Relaxed structures: SnSi11

In SnSi11, every Sn atom was replaced by C, Ge or Pb. Each began in the structure of SnSi11, and the atoms and the lattice relaxed within its symmetry.

CSi11 (P3m1), relaxed in PBEsol:
{"group": "P3m1", "cell": {"a": 3.726, "c": 18.386}, "sites": [["C", "1a", 0, 0, 0.1281], ["Si", "1a", 0, 0, 0.2319], ["Si", "1a", 0, 0, 0.6253], ["Si", "1a", 0, 0, 0.7529], ["Si", "1b", "1/3", "2/3", 0.279], ["Si", "1b", "1/3", "2/3", 0.4064], ["Si", "1b", "1/3", "2/3", 0.7985], ["Si", "1b", "1/3", "2/3", 0.9261], ["Si", "1c", "2/3", "1/3", 0.0987], ["Si", "1c", "2/3", "1/3", 0.4521], ["Si", "1c", "2/3", "1/3", 0.5796], ["Si", "1c", "2/3", "1/3", 0.9714]]}

GeSi11 (P3m1), held on the lattice of SnSi11, relaxed in PBEsol:
{"group": "P3m1", "cell": {"a": 3.901, "c": 19.167}, "sites": [["Ge", "1a", 0, 0, 0.1249], ["Si", "1a", 0, 0, 0.2521], ["Si", "1a", 0, 0, 0.6251], ["Si", "1a", 0, 0, 0.7496], ["Si", "1b", "1/3", "2/3", 0.2933], ["Si", "1b", "1/3", "2/3", 0.4178], ["Si", "1b", "1/3", "2/3", 0.791], ["Si", "1b", "1/3", "2/3", 0.9155], ["Si", "1c", "2/3", "1/3", 0.081], ["Si", "1c", "2/3", "1/3", 0.4592], ["Si", "1c", "2/3", "1/3", 0.5837], ["Si", "1c", "2/3", "1/3", 0.9569]]}
